Ba2FeAl2O6 (C2/m)

The starting structure is that of Sr2MgB2O6 (C2/m), with Mg replaced by Fe, B replaced by Al, and Sr replaced by Ba.

VASP relaxed the atoms and the lattice in PBE+U, with PBE PAW potentials (O, Al, Fe_pv, Ba_sv_GW), a 520 eV cutoff, Gaussian smearing of 0.05 eV, U = 5.3 eV on Fe d and 5×5×5 k-points along the computed cell's own vectors. r2SCAN was run once at that geometry, with no U, from the same starting spins. The spins are collinear and spin–orbit coupling is left out, so no moment has an orbital part. An atom's moment is the part within a sphere round it, so the atoms' moments needn't add up to the cell's. In a test, such moments on V to Ni lay typically 0.2 to 0.4 μB from measured ordered moments. In a test, a search of spin orders like the one below ended with antiparallel spins for three in four known antiferromagnets, and with parallel ones for seven in eight ferromagnets.

Computing times, on virtual CPUs of a shared server
Method | k-points | Work | Runs | Total CPU time
PBE+U (VASP) | 5×5×5 | 1 cell of 22 atoms, relaxed | 10 | 11 h
r2SCAN (VASP) | 5×5×5 | 1 cell of 22 atoms, fixed geometry | 1 | 2.2 h
A total includes any relaxation, mostly from another method's geometry, and further runs for band edges, spin states, other properties or references, whose cells and meshes can differ.

A machine-learned potential finds that the relaxed structure, once disturbed, distorts and gains about 169 meV per atom or more. The PBE+U formation energy is against the pure elements, each relaxed by the same method but with no U on Fe. It includes the fitted corrections of Wang et al. (2021) that the Materials Project uses: −0.687 eV for each O and −2.256 eV for each Fe. In a test on known compounds, such values lay typically 0.05 eV per atom from measured enthalpies, and over 0.18 in one case of ten. It doesn't show whether the crystal is stable against other compounds.

The crystal is monoclinic (C2/m). Its 22-atom cell in fractional coordinates:
a, b, c = 5.815, 5.815, 11.656 Å; α, β, γ = 97.43°, 82.76°, 60.76°
O 0.5709 0.2501 0.6792
O 0.903 0.2803 0.8866
O 0.1062 0.2104 0.6134
O 0.597 0.7197 0.6134
O 0.3938 0.7896 0.8866
O 0.9291 0.7499 0.8208
O 0.0709 0.2501 0.1792
O 0.403 0.2803 0.3866
O 0.6062 0.2104 0.1134
O 0.097 0.7197 0.1134
O 0.8938 0.7896 0.3866
O 0.4291 0.7499 0.3208
Al 0.4306 0.0659 0.6353
Al 0.0694 0.9341 0.8647
Al 0.9306 0.0659 0.1353
Al 0.5694 0.9341 0.3647
Fe 0.75 0.5 0.75
Fe 0.25 0.5 0.25
Ba 0.3783 0.2989 0.9206
Ba 0.1217 0.7011 0.5794
Ba 0.8783 0.2989 0.4206
Ba 0.6217 0.7011 0.0794

Spin moments in μB, in the same order of atoms:
PBE+U: 0.01 0.02 0.02 0.02 0.02 0.01 −0.01 −0.02 −0.02 −0.02 −0.02 −0.01 0.01 0.01 −0.01 −0.01 3.76 −3.76 0.00 0.00 0.00 0.00
r2SCAN: 0.03 0.03 0.03 0.03 0.03 0.03 −0.03 −0.03 −0.03 −0.03 −0.03 −0.03 0.01 0.01 −0.01 −0.01 3.66 −3.66 0.00 0.00 0.00 0.00

Property | Method and value
Net spin moment of the 22-atom cell | PBE+U gives 0.00 μB, r2SCAN gives 0.00 μB
Formation energy | PBE+U gives −2.742 eV/atom
Volume | PBE+U gives 15.13 Å³ per atom

In PBE+U the state given has antiparallel spins that cancel, and a gap at the computed k-points. Its spins started with sizes of 5 μB on Fe. The cell was doubled to hold this order. The crystal was first relaxed from a start with parallel spins, and two other patterns of signs were then tried at that geometry. The lower lay 2 meV per atom of Fe below the first state, so it was relaxed in its turn and is the one given. The first had parallel spins, with a net moment of 8.00 μB for this cell. So small a difference leaves the true order open. The relaxation kept the symmetry of the atoms and their starting spins. Any distortions of under 0.02 Å were then averaged out.